Relaxed structures: Hf2TaMoSi2

In Hf2TaMoSi2, one Ta atom in 4 was replaced by V, Zr or Nb. All runs used one cell of 24 atoms, in which the atoms and the lattice relaxed.

Hf2TaMoSi2 (Pmc21), relaxed in r2SCAN+D3(BJ):
{"group": "Pmc2_1", "cell": {"a": 3.514, "b": 8.27, "c": 6.905}, "sites": [["Hf", "2a", 0, 0.0851, 0.4565], ["Hf", "2b", 0.5, 0.4178, 0.5405], ["Mo", "2b", 0.5, 0.1891, 0.1342], ["Si", "2a", 0, 0.3869, 0.2443], ["Si", "2b", 0.5, 0.1067, 0.7562], ["Ta", "2a", 0, 0.3103, 0.8684]]}

Hf2TaMoSi2 (Pmc21), relaxed in HSE06:
{"group": "Pmc2_1", "cell": {"a": 3.531, "b": 8.301, "c": 6.93}, "sites": [["Hf", "2a", 0, 0.4179, 0.5397], ["Hf", "2b", 0.5, 0.0856, 0.4563], ["Mo", "2a", 0, 0.1895, 0.1344], ["Si", "2a", 0, 0.1063, 0.7574], ["Si", "2b", 0.5, 0.387, 0.2431], ["Ta", "2b", 0.5, 0.3094, 0.8691]]}

Hf2TaMoSi2 (Pmc21), relaxed in HSE12s:
{"group": "Pmc2_1", "cell": {"a": 3.531, "b": 8.294, "c": 6.929}, "sites": [["Hf", "2a", 0, 0.4178, 0.5397], ["Hf", "2b", 0.5, 0.0857, 0.4558], ["Mo", "2a", 0, 0.1897, 0.1343], ["Si", "2a", 0, 0.1064, 0.7572], ["Si", "2b", 0.5, 0.3871, 0.2431], ["Ta", "2b", 0.5, 0.3091, 0.8699]]}

V substituting for Ta in Hf2TaMoSi2 (Pmc21), 1 in 4, relaxed in r2SCAN:
24
Lattice="-7.0404 0 0 3.5202 0.0066 6.9104 0 8.2594 0.0079" pbc="T T T"
Hf -3.528 3.436 0.298
Hf 0.008 3.436 0.298
Mo -3.531 6.699 0.941
Mo 0.011 6.699 0.941
Si -5.28 5.019 1.705
Si -1.76 5.064 1.694
Si -3.571 0.928 1.775
Si 0.051 0.928 1.775
Ta -1.76 2.56 2.548
V -5.28 2.56 2.577
Hf -1.76 7.576 3.141
Hf -5.28 7.555 3.162
Hf -3.524 4.801 3.739
Hf 0.004 4.801 3.739
Mo -3.549 1.576 4.355
Mo 0.028 1.576 4.355
Si -1.76 3.187 5.147
Si 1.76 3.203 5.129
Si -3.52 7.386 5.228
Si -0.001 7.386 5.228
Ta -1.76 5.699 6.015
Ta 1.76 5.701 6.012
Hf -1.76 0.706 6.589
Hf 1.76 0.712 6.628

V substituting for Ta in Hf2TaMoSi2 (Pmc21), 1 in 4, relaxed in PBEsol:
24
Lattice="-6.9921 0 0 3.496 0.0055 6.8768 0 8.2163 0.0065" pbc="T T T"
Hf -3.502 3.417 0.298
Hf 0.006 3.417 0.298
Mo -3.509 6.666 0.933
Mo 0.013 6.666 0.933
Si -5.244 4.987 1.701
Si -1.748 5.04 1.689
Si -3.55 0.921 1.763
Si 0.054 0.921 1.763
Ta -1.748 2.551 2.534
V -5.244 2.55 2.568
Hf -5.244 7.514 3.143
Hf -1.748 7.538 3.121
Hf -3.5 4.777 3.725
Hf 0.004 4.777 3.725
Mo -3.523 1.563 4.331
Mo 0.027 1.563 4.331
Si -1.748 3.169 5.126
Si 1.748 3.184 5.105
Si -3.495 7.349 5.198
Si -0.001 7.349 5.198
Ta -1.748 5.663 5.986
Ta 1.748 5.667 5.982
Hf -1.748 0.703 6.554
Hf 1.748 0.707 6.594

V substituting for Ta in Hf2TaMoSi2 (Pmc21), 1 in 4, relaxed in r2SCAN+D3(BJ):
24
Lattice="-7.0039 0 0 3.5019 0.0063 6.8816 0 8.2248 0.0076" pbc="T T T"
Hf -3.51 3.421 0.297
Hf 0.008 3.421 0.297
Mo -3.513 6.672 0.937
Mo 0.011 6.672 0.937
Si -5.253 4.997 1.699
Si -1.751 5.044 1.688
Si -3.553 0.925 1.767
Si 0.051 0.925 1.767
Ta -1.751 2.552 2.536
V -5.253 2.552 2.565
Hf -5.253 7.524 3.148
Hf -1.751 7.545 3.128
Hf -3.506 4.782 3.724
Hf 0.004 4.782 3.724
Mo -3.53 1.567 4.337
Mo 0.028 1.567 4.337
Si -1.751 3.173 5.127
Si 1.751 3.189 5.108
Si -3.501 7.354 5.205
Si -0.001 7.354 5.205
Ta -1.751 5.672 5.988
Ta 1.751 5.675 5.985
Hf -1.751 0.703 6.561
Hf 1.751 0.708 6.601

V substituting for Ta in Hf2TaMoSi2 (Pmc21), 1 in 4, relaxed in HSE06:
24
Lattice="-7.0368 0 0 3.5184 0.0092 6.9061 0 8.2552 0.0109" pbc="T T T"
Hf -3.53 3.431 0.3
Hf 0.011 3.431 0.3
Mo -3.528 6.695 0.944
Mo 0.01 6.695 0.944
Si -5.278 5.022 1.698
Si -1.759 5.062 1.688
Si -3.572 0.929 1.781
Si 0.053 0.929 1.781
V -5.278 2.555 2.58
Ta -1.759 2.554 2.552
Hf -1.759 7.569 3.139
Hf -5.278 7.547 3.161
Hf -3.522 4.798 3.735
Hf 0.004 4.798 3.735
Mo -3.553 1.581 4.35
Mo 0.034 1.581 4.35
Si -1.759 3.185 5.14
Si 1.759 3.202 5.124
Si -3.519 7.388 5.234
Si 0 7.388 5.234
Ta -1.759 5.703 6.015
Ta 1.759 5.705 6.014
Hf -1.759 0.709 6.582
Hf 1.759 0.717 6.625

Zr substituting for Ta in Hf2TaMoSi2 (Pmc21), 1 in 4, relaxed in r2SCAN:
24
Lattice="-7.0998 0 0 3.5499 0.002 6.9537 0 8.3448 0.0024" pbc="T T T"
Hf -3.534 3.504 0.27
Hf -0.016 3.504 0.27
Mo -3.534 6.763 0.922
Mo -0.016 6.763 0.922
Si -1.775 5.105 1.705
Si -5.325 5.162 1.694
Si -3.519 0.857 1.774
Si -0.031 0.857 1.774
Zr -5.325 2.59 2.562
Ta -1.775 2.581 2.58
Hf -5.325 7.639 3.168
Hf -1.775 7.616 3.177
Hf -3.54 4.876 3.77
Hf -0.01 4.876 3.77
Mo -3.525 1.576 4.43
Mo -0.025 1.576 4.43
Si -1.775 3.238 5.185
Si 1.775 3.222 5.2
Si -3.553 7.454 5.258
Si 0.003 7.454 5.258
Ta -1.775 5.767 6.04
Ta 1.775 5.757 6.046
Hf -1.775 0.713 6.636
Hf 1.775 0.712 6.632

Zr substituting for Ta in Hf2TaMoSi2 (Pmc21), 1 in 4, relaxed in PBEsol:
24
Lattice="-7.0488 0 0 3.5244 0.0034 6.9161 0 8.3003 0.004" pbc="T T T"
Hf -3.509 3.483 0.277
Hf -0.015 3.483 0.277
Mo -3.509 6.731 0.914
Mo -0.016 6.731 0.914
Si -5.287 5.136 1.693
Si -1.762 5.081 1.702
Si -3.496 0.854 1.761
Si -0.029 0.854 1.761
Zr -5.287 2.583 2.547
Ta -1.762 2.571 2.567
Hf -5.287 7.599 3.15
Hf -1.762 7.577 3.159
Hf -3.515 4.851 3.756
Hf -0.009 4.851 3.756
Mo -3.503 1.566 4.4
Mo -0.022 1.566 4.4
Si -1.762 3.217 5.164
Si 1.762 3.203 5.176
Si -3.527 7.418 5.227
Si 0.003 7.418 5.227
Ta -1.762 5.732 6.009
Ta 1.762 5.722 6.013
Hf -1.762 0.707 6.598
Hf 1.762 0.709 6.594

Zr substituting for Ta in Hf2TaMoSi2 (Pmc21), 1 in 4, relaxed in r2SCAN+D3(BJ):
24
Lattice="-7.0637 0 0 3.5318 0.0024 6.9246 0 8.3098 0.0029" pbc="T T T"
Hf -3.517 3.488 0.271
Hf -0.015 3.488 0.271
Mo -3.516 6.737 0.919
Mo -0.016 6.737 0.919
Si -5.298 5.141 1.689
Si -1.766 5.085 1.699
Si -3.502 0.856 1.764
Si -0.03 0.856 1.764
Zr -5.298 2.582 2.551
Ta -1.766 2.572 2.568
Hf -5.298 7.607 3.155
Hf -1.766 7.586 3.165
Hf -3.522 4.856 3.755
Hf -0.01 4.856 3.755
Mo -3.508 1.568 4.411
Mo -0.023 1.568 4.411
Si -1.766 3.223 5.165
Si 1.766 3.208 5.181
Si -3.535 7.421 5.235
Si 0.003 7.421 5.235
Ta -1.766 5.741 6.014
Ta 1.766 5.73 6.02
Hf -1.766 0.709 6.608
Hf 1.766 0.709 6.604

Zr substituting for Ta in Hf2TaMoSi2 (Pmc21), 1 in 4, relaxed in HSE06:
24
Lattice="-7.0973 0 0 3.5487 0.0005 6.9503 0 8.3406 0.0006" pbc="T T T"
Hf -3.534 3.501 0.265
Hf -0.015 3.501 0.265
Mo -3.533 6.756 0.923
Mo -0.015 6.756 0.923
Si -1.774 5.101 1.696
Si -5.323 5.154 1.685
Si -3.521 0.855 1.78
Si -0.028 0.855 1.78
Zr -5.323 2.581 2.565
Ta -1.774 2.574 2.582
Hf -5.323 7.63 3.161
Hf -1.774 7.609 3.171
Hf -3.539 4.872 3.762
Hf -0.01 4.872 3.762
Mo -3.523 1.577 4.431
Mo -0.026 1.577 4.431
Si -1.774 3.236 5.174
Si 1.774 3.22 5.187
Si -3.552 7.452 5.261
Si 0.003 7.452 5.261
Ta -1.774 5.77 6.041
Ta 1.774 5.758 6.048
Hf -1.774 0.718 6.63
Hf 1.774 0.715 6.627

Nb substituting for Ta in Hf2TaMoSi2 (Pmc21), 1 in 4, relaxed in r2SCAN:
24
Lattice="-7.0637 0 0 3.5318 0 6.9385 0 8.3077 0" pbc="T T T"
Hf -3.533 3.471 0.283
Hf 0.001 3.471 0.283
Mo -3.531 6.738 0.928
Mo -0.001 6.738 0.928
Si -5.298 5.1 1.692
Si -1.766 5.092 1.695
Si -3.533 0.887 1.778
Si 0.001 0.887 1.778
Nb -5.298 2.578 2.557
Ta -1.766 2.573 2.56
Hf -5.298 7.599 3.168
Hf -1.766 7.6 3.165
Hf -3.531 4.837 3.751
Hf 0 4.837 3.751
Mo -3.531 1.571 4.4
Mo -0.001 1.571 4.4
Si -1.766 3.214 5.164
Si 1.766 3.212 5.168
Si -3.532 7.421 5.246
Si 0.001 7.421 5.246
Ta -1.766 5.732 6.026
Ta 1.766 5.731 6.029
Hf -1.766 0.704 6.63
Hf 1.766 0.705 6.637

Nb substituting for Ta in Hf2TaMoSi2 (Pmc21), 1 in 4, relaxed in PBEsol:
24
Lattice="-7.0147 0 0 3.5074 0 6.9036 0 8.2642 0" pbc="T T T"
Hf -3.508 3.451 0.287
Hf 0.001 3.451 0.287
Mo -3.507 6.705 0.92
Mo -0.001 6.705 0.92
Si -5.261 5.073 1.689
Si -1.754 5.068 1.691
Si -3.51 0.881 1.765
Si 0.003 0.881 1.765
Nb -5.261 2.568 2.545
Ta -1.754 2.565 2.547
Hf -5.261 7.559 3.149
Hf -1.754 7.561 3.146
Hf -3.507 4.812 3.738
Hf 0 4.812 3.738
Mo -3.507 1.56 4.373
Mo 0 1.56 4.373
Si -1.754 3.196 5.143
Si 1.754 3.194 5.146
Si -3.508 7.385 5.216
Si 0 7.385 5.216
Ta -1.754 5.698 5.996
Ta 1.754 5.697 5.998
Hf -1.754 0.701 6.594
Hf 1.754 0.702 6.601

Nb substituting for Ta in Hf2TaMoSi2 (Pmc21), 1 in 4, relaxed in r2SCAN+D3(BJ):
24
Lattice="-7.0279 0 0 3.5139 0.0001 6.9094 0 8.273 0.0001" pbc="T T T"
Hf -3.515 3.455 0.283
Hf 0.001 3.455 0.283
Mo -3.513 6.711 0.925
Mo -0.001 6.711 0.925
Si -5.271 5.08 1.686
Si -1.757 5.072 1.689
Si -3.515 0.885 1.769
Si 0.001 0.885 1.769
Nb -5.271 2.569 2.545
Ta -1.757 2.565 2.548
Hf -5.271 7.568 3.155
Hf -1.757 7.569 3.153
Hf -3.514 4.817 3.736
Hf 0 4.817 3.736
Mo -3.513 1.563 4.382
Mo -0.001 1.563 4.382
Si -1.757 3.2 5.144
Si 1.757 3.198 5.148
Si -3.515 7.389 5.222
Si 0.001 7.389 5.222
Ta -1.757 5.706 5.999
Ta 1.757 5.705 6.002
Hf -1.757 0.701 6.603
Hf 1.757 0.702 6.609

Nb substituting for Ta in Hf2TaMoSi2 (Pmc21), 1 in 4, relaxed in HSE06:
24
Lattice="-7.0603 0 0 3.5302 0 6.9338 0 8.3027 0" pbc="T T T"
Hf -3.532 3.468 0.279
Hf 0.002 3.468 0.279
Mo -3.53 6.732 0.93
Mo -0.001 6.732 0.93
Si -5.295 5.095 1.684
Si -1.765 5.09 1.687
Si -3.534 0.887 1.785
Si 0.004 0.887 1.785
Nb -5.295 2.572 2.559
Ta -1.765 2.567 2.561
Hf -5.295 7.591 3.164
Hf -1.765 7.592 3.161
Hf -3.53 4.833 3.744
Hf 0 4.833 3.744
Mo -3.531 1.573 4.398
Mo 0.001 1.573 4.398
Si -1.765 3.212 5.153
Si 1.765 3.209 5.156
Si -3.531 7.419 5.249
Si 0.001 7.419 5.249
Ta -1.765 5.733 6.025
Ta 1.765 5.733 6.028
Hf -1.765 0.708 6.624
Hf 1.765 0.709 6.632

Nb substituting for Ta in Hf2TaMoSi2 (Pmc21), 1 in 4, relaxed in HSE12s:
24
Lattice="-7.0607 0 0 3.5303 0.0002 6.9322 0 8.2952 0.0003" pbc="T T T"
Hf -3.533 3.464 0.28
Hf 0.002 3.464 0.28
Mo -3.53 6.724 0.929
Mo -0.001 6.724 0.929
Si -5.296 5.091 1.684
Si -1.765 5.085 1.686
Si -3.534 0.887 1.783
Si 0.004 0.887 1.783
Nb -5.296 2.567 2.564
Ta -1.765 2.562 2.566
Hf -5.296 7.584 3.161
Hf -1.765 7.586 3.158
Hf -3.53 4.829 3.743
Hf 0 4.829 3.743
Mo -3.531 1.573 4.396
Mo 0.001 1.573 4.396
Si -1.765 3.209 5.152
Si 1.765 3.207 5.156
Si -3.531 7.412 5.247
Si 0.001 7.412 5.247
Ta -1.765 5.731 6.029
Ta 1.765 5.73 6.032
Hf -1.765 0.707 6.619
Hf 1.765 0.708 6.627
